Relaxed structures: InGaSe2

Sheets with different numbers of (001) layers were taken from layered InGaSe2, stacked as in the bulk. Indices refer to the conventional cell of the ordered crystal (Cm). Each sheet stands free in vacuum, and its atoms and in-plane lattice relaxed.

InGaSe2 (Cm), relaxed in r2SCAN+D3(BJ) (our DFT code):
{"group": "Cm", "cell": {"a": 11.015, "b": 3.911, "c": 5.023, "beta": 109.16}, "sites": [["Ga", "2a", 0.1182, 0, 0.9483], ["In", "2a", 0.3983, 0.5, 0.0474], ["Se", "2a", 0.1547, 0.5, 0.6777], ["Se", "2a", 0.3287, 0, 0.3265]]}

InGaSe2 (Cm), relaxed in rVV10 (VASP):
{"group": "Cm", "cell": {"a": 11.318, "b": 4.033, "c": 4.932, "beta": 109.34}, "sites": [["Ga", "2a", 0.1184, 0, 0.9501], ["In", "2a", 0.3976, 0.5, 0.0448], ["Se", "2a", 0.1529, 0.5, 0.6659], ["Se", "2a", 0.3311, 0, 0.3392]]}

InGaSe2 (Cm), relaxed in r2SCAN+rVV10 (our DFT code):
{"group": "Cm", "cell": {"a": 11.062, "b": 3.917, "c": 4.953, "beta": 109.35}, "sites": [["Ga", "2a", 0.1182, 0, 0.9492], ["In", "2a", 0.3982, 0.5, 0.046], ["Se", "2a", 0.1541, 0.5, 0.6741], ["Se", "2a", 0.3295, 0, 0.3306]]}

InGaSe2 (Cm), relaxed in PBEsol+D3 (SIESTA) (doubtful: it relaxed to a cell whose proportions differ from the given one's by over 8%):
{"group": "Cm", "cell": {"a": 11.224, "b": 3.963, "c": 4.546, "beta": 109.95}, "sites": [["Ga", "2a", 0.1184, 0, 0.9591], ["In", "2a", 0.3961, 0.5, 0.0321], ["Se", "2a", 0.1498, 0.5, 0.6497], ["Se", "2a", 0.3357, 0, 0.3591]]}

A sheet of InGaSe2 (Cm), 1 layer, relaxed in r2SCAN+D3(BJ) (our DFT code):
4
Lattice="3.8763 0 0 -1.9382 5.2475 0 0 0 16.1288" pbc="T T F"
Se 1.938 2.169 6.42
Ga 0 1.36 7.733
In 1.938 4.082 8.36
Se 0 2.885 9.698

A sheet of InGaSe2 (Cm), 1 layer, relaxed in rVV10 (VASP):
4
Lattice="3.9568 0 0 -1.9784 5.3473 0 0 0 16.1288" pbc="T T F"
Se 1.978 2.213 6.378
Ga 0 1.382 7.724
In 1.978 4.16 8.37
Se 0 2.94 9.738

A sheet of InGaSe2 (Cm), 1 layer, relaxed in r2SCAN+rVV10 (our DFT code):
4
Lattice="3.8679 0 0 -1.9339 5.2452 0 0 0 16.1288" pbc="T T F"
Se 1.934 2.169 6.42
Ga 0 1.359 7.735
In 1.934 4.08 8.358
Se 0 2.882 9.698

A sheet of InGaSe2 (Cm), 1 layer, relaxed in PBEsol+D3 (SIESTA):
4
Lattice="3.8655 0 0 -1.9328 5.2286 0 0 0 16.1288" pbc="T T F"
Se 1.933 2.175 6.393
Ga 0 1.349 7.738
In 1.933 4.065 8.353
Se 0 2.869 9.727

A sheet of InGaSe2 (Cm), 2 layers, relaxed in r2SCAN+D3(BJ) (our DFT code):
8
Lattice="3.8854 0 0 -1.9427 5.3516 0 0 0 20.7858" pbc="T T F"
Se 1.943 2.254 6.229
Ga 0 1.427 7.529
In 1.943 4.231 8.116
Se 0 3.011 9.432
Se 1.943 0.601 11.347
Ga 1.943 5.121 12.645
In 1.943 2.568 13.204
Se 0 1.361 14.547

A sheet of InGaSe2 (Cm), 2 layers, relaxed in rVV10 (VASP):
8
Lattice="3.98 0 0 -1.99 5.471 0 0 0 20.7858" pbc="T T F"
Se 1.99 2.281 6.231
Ga 0 1.435 7.562
In 1.99 4.307 8.159
Se 0 3.066 9.508
Se 1.99 0.633 11.269
Ga 1.99 5.251 12.601
In 1.99 2.646 13.175
Se 0 1.413 14.543

A sheet of InGaSe2 (Cm), 2 layers, relaxed in r2SCAN+rVV10 (our DFT code):
8
Lattice="3.8801 0 0 -1.9401 5.3633 0 0 0 20.7858" pbc="T T F"
Se 1.94 2.258 6.27
Ga 0 1.427 7.57
In 1.94 4.241 8.152
Se 0 3.016 9.469
Se 1.94 0.603 11.311
Ga 1.94 5.132 12.612
In 1.94 2.575 13.16
Se 0 1.366 14.506

A sheet of InGaSe2 (Cm), 2 layers, relaxed in PBEsol+D3 (SIESTA):
8
Lattice="3.8958 0 0 -1.9479 5.397 0 0 0 20.7858" pbc="T T F"
Se 1.948 2.229 6.461
Ga 0 1.386 7.789
In 1.948 4.231 8.312
Se 0 3.026 9.673
Se 1.948 0.637 11.109
Ga 1.948 5.187 12.434
In 1.948 2.631 12.95
Se 0 1.42 14.321

A sheet of InGaSe2 (Cm), 3 layers, relaxed in r2SCAN+D3(BJ) (our DFT code):
12
Lattice="3.8917 0 0 -1.9458 5.3982 0 0 0 25.4428" pbc="T T F"
Se 1.946 2.308 6.134
Ga 0 1.476 7.431
In 1.946 4.311 8
Se 0 3.085 9.314
Se 1.946 0.652 11.148
Ga 1.946 5.207 12.435
In 1.946 2.657 12.968
Se 0 1.437 14.291
Se 0 4.397 16.122
Ga 1.946 3.562 17.419
In 1.946 0.992 17.955
Se 1.946 5.18 19.298

A sheet of InGaSe2 (Cm), 3 layers, relaxed in rVV10 (VASP):
12
Lattice="3.9948 0 0 -1.9974 5.5313 0 0 0 25.4428" pbc="T T F"
Se 1.997 2.307 6.202
Ga 0 1.457 7.53
In 1.997 4.367 8.096
Se 0 3.126 9.446
Se 1.997 0.658 11.115
Ga 1.997 5.331 12.439
In 1.997 2.725 12.961
Se 0 1.489 14.322
Se 0 4.549 15.991
Ga 1.997 3.694 17.322
In 1.997 1.066 17.861
Se 1.997 5.365 19.231

A sheet of InGaSe2 (Cm), 3 layers, relaxed in r2SCAN+rVV10 (our DFT code):
12
Lattice="3.8864 0 0 -1.9432 5.4082 0 0 0 25.4428" pbc="T T F"
Se 1.943 2.313 6.174
Ga 0 1.478 7.472
In 1.943 4.319 8.036
Se 0 3.09 9.353
Se 1.943 0.656 11.146
Ga 1.943 5.216 12.437
In 1.943 2.663 12.967
Se 0 1.438 14.293
Se 0 4.406 16.084
Ga 1.943 3.568 17.384
In 1.943 0.994 17.912
Se 1.943 5.19 19.258

A sheet of InGaSe2 (Cm), 3 layers, relaxed in PBEsol+D3 (SIESTA):
12
Lattice="3.9152 0 0 -1.9576 5.4598 0 0 0 25.4428" pbc="T T F"
Se 1.958 2.228 6.601
Ga 0 1.38 7.923
In 1.958 4.267 8.418
Se 0 3.06 9.777
Se 1.958 0.634 11.157
Ga 1.958 5.249 12.476
In 1.958 2.692 12.921
Se 0 1.494 14.287
Se 0 4.528 15.662
Ga 1.958 3.682 16.985
In 1.958 1.103 17.47
Se 1.958 5.35 18.838

A sheet of InGaSe2 (Cm), 4 layers, relaxed in r2SCAN+D3(BJ) (our DFT code):
16
Lattice="3.8965 0 0 -1.9483 5.424 0 0 0 30.0998" pbc="T T F"
Se 1.948 2.343 6.07
Ga 0 1.509 7.365
In 1.948 4.36 7.922
Se 0 3.133 9.235
Se 1.948 0.689 11.032
Ga 1.948 5.269 12.318
In 1.948 2.711 12.835
Se 0 1.489 14.158
Se 0 4.467 15.938
Ga 1.948 3.624 17.223
In 1.948 1.066 17.741
Se 1.948 5.268 19.064
Se 0 2.819 20.858
Ga 1.948 1.983 22.154
In 0 4.827 22.677
Se 1.948 3.615 24.02

A sheet of InGaSe2 (Cm), 4 layers, relaxed in rVV10 (VASP):
16
Lattice="4.0046 0 0 -2.0023 5.5664 0 0 0 30.0998" pbc="T T F"
Se 2.002 2.322 6.214
Ga 0 1.471 7.54
In 2.002 4.402 8.087
Se 0 3.16 9.439
Se 2.002 0.668 11.06
Ga 2.002 5.376 12.384
In 2.002 2.757 12.883
Se 0 1.522 14.246
Se 0 4.595 15.851
Ga 2.002 3.737 17.174
In 2.002 1.118 17.675
Se 2.002 5.449 19.038
Se 0 2.958 20.654
Ga 2.002 2.105 21.984
In 0 5.029 22.506
Se 2.002 3.795 23.876

A sheet of InGaSe2 (Cm), 4 layers, relaxed in r2SCAN+rVV10 (our DFT code):
16
Lattice="3.8914 0 0 -1.9457 5.4326 0 0 0 30.0998" pbc="T T F"
Se 1.946 2.35 6.108
Ga 0 1.512 7.403
In 1.946 4.369 7.957
Se 0 3.139 9.273
Se 1.946 0.694 11.034
Ga 1.946 5.278 12.324
In 1.946 2.717 12.839
Se 0 1.491 14.166
Se 0 4.476 15.93
Ga 1.946 3.627 17.219
In 1.946 1.067 17.737
Se 1.946 5.272 19.062
Se 0 2.822 20.821
Ga 1.946 1.983 22.12
In 0 4.833 22.635
Se 1.946 3.62 23.982
